Relaxed structures: Zr2TaC3

One point defect at a time was put into Zr2TaC3: C vacancy (next to 3 Ta and 3 Zr); Zr vacancy; Zr-on-Ta antisite. The perfect cell has 24 atoms. Its lattice was held, and the atoms relaxed.

A neutral C vacancy (next to 3 Ta and 3 Zr) in Zr2TaC3 (P-3m1), 24-atom cell, relaxed in r2SCAN (VASP):
{"group": "P3m1", "cell": {"a": 6.53, "c": 8.031}, "sites": [["C", "1b", "1/3", "2/3", 0.3459], ["C", "1c", "2/3", "1/3", 0.9944], ["C", "3d", 0.1658, 0.3316, 0.9986], ["C", "3d", 0.3309, 0.1655, 0.3477], ["C", "3d", 0.5001, 0.0002, 0.6552], ["Ta", "1c", "2/3", "1/3", 0.5028], ["Ta", "3d", 0.174, 0.3479, 0.4938], ["Zr", "1a", 0, 0, 0.1707], ["Zr", "1b", "1/3", "2/3", 0.8297], ["Zr", "3d", 0, 0.5, 0.1698], ["Zr", "3d", 0.3402, 0.1701, 0.8354]]}

A neutral C vacancy (next to 3 Ta and 3 Zr) in Zr2TaC3 (P-3m1), 24-atom cell, relaxed in PBEsol (VASP):
{"group": "P3m1", "cell": {"a": 6.482, "c": 7.968}, "sites": [["C", "1b", "1/3", "2/3", 0.3452], ["C", "1c", "2/3", "1/3", 0.9946], ["C", "3d", 0.1658, 0.3316, 0.9987], ["C", "3d", 0.331, 0.1655, 0.3471], ["C", "3d", 0.5, 0.0001, 0.6557], ["Ta", "1c", "2/3", "1/3", 0.5028], ["Ta", "3d", 0.1736, 0.3472, 0.494], ["Zr", "1a", 0, 0, 0.1709], ["Zr", "1b", "1/3", "2/3", 0.8294], ["Zr", "3d", 0.3401, 0.17, 0.8351], ["Zr", "3d", 0.5001, 0.0001, 0.17]]}

A neutral Zr vacancy in Zr2TaC3 (P-3m1), 24-atom cell, relaxed in r2SCAN (VASP):
{"group": "P3m1", "cell": {"a": 6.53, "c": 8.031}, "sites": [["C", "1a", 0, 0, 0.3449], ["C", "1b", "1/3", "2/3", 0.9969], ["C", "1c", "2/3", "1/3", 0.6582], ["C", "3d", 0.0004, 0.5002, 0.3446], ["C", "3d", 0.1699, 0.3398, 0.6456], ["C", "3d", 0.3448, 0.1724, 0.0074], ["Ta", "1b", "1/3", "2/3", 0.497], ["Ta", "3d", 0.3254, 0.1627, 0.5057], ["Zr", "1c", "2/3", "1/3", 0.1742], ["Zr", "3d", 0.1645, 0.3291, 0.1636], ["Zr", "3d", 0.5012, 0.0023, 0.8325]]}

A neutral Zr vacancy in Zr2TaC3 (P-3m1), 24-atom cell, relaxed in PBEsol (VASP):
{"group": "P3m1", "cell": {"a": 6.482, "c": 7.968}, "sites": [["C", "1a", 0, 0, 0.3441], ["C", "1b", "1/3", "2/3", 0.9975], ["C", "1c", "2/3", "1/3", 0.658], ["C", "3d", 0.0004, 0.5002, 0.3441], ["C", "3d", 0.1694, 0.3387, 0.6478], ["C", "3d", 0.3433, 0.1717, 0.0063], ["Ta", "1b", "1/3", "2/3", 0.4971], ["Ta", "3d", 0.3265, 0.1633, 0.5051], ["Zr", "1c", "2/3", "1/3", 0.1739], ["Zr", "3d", 0.1649, 0.3297, 0.1647], ["Zr", "3d", 0.5009, 0.0017, 0.8317]]}

A neutral Zr-on-Ta antisite in Zr2TaC3 (P-3m1), 24-atom cell, relaxed in r2SCAN (VASP):
{"group": "P-3m1", "cell": {"a": 6.53, "c": 8.031}, "sites": [["C", "1a", 0, 0, 0], ["C", "2d", "1/3", "2/3", 0.6554], ["C", "3e", 0, 0.5, 0], ["C", "6i", 0.1705, 0.3409, 0.3419], ["Ta", "3f", 0, 0.5, 0.5], ["Zr", "1b", 0, 0, 0.5], ["Zr", "2d", "1/3", "2/3", 0.1674], ["Zr", "6i", 0.1669, 0.3337, 0.8308]]}

A neutral Zr-on-Ta antisite in Zr2TaC3 (P-3m1), 24-atom cell, relaxed in PBEsol (VASP):
{"group": "P-3m1", "cell": {"a": 6.482, "c": 7.968}, "sites": [["C", "1a", 0, 0, 0], ["C", "2d", "1/3", "2/3", 0.6558], ["C", "3e", 0, 0.5, 0], ["C", "6i", 0.1703, 0.3406, 0.3415], ["Ta", "3f", 0, 0.5, 0.5], ["Zr", "1b", 0, 0, 0.5], ["Zr", "2d", "1/3", "2/3", 0.1673], ["Zr", "6i", 0.1669, 0.3337, 0.8305]]}
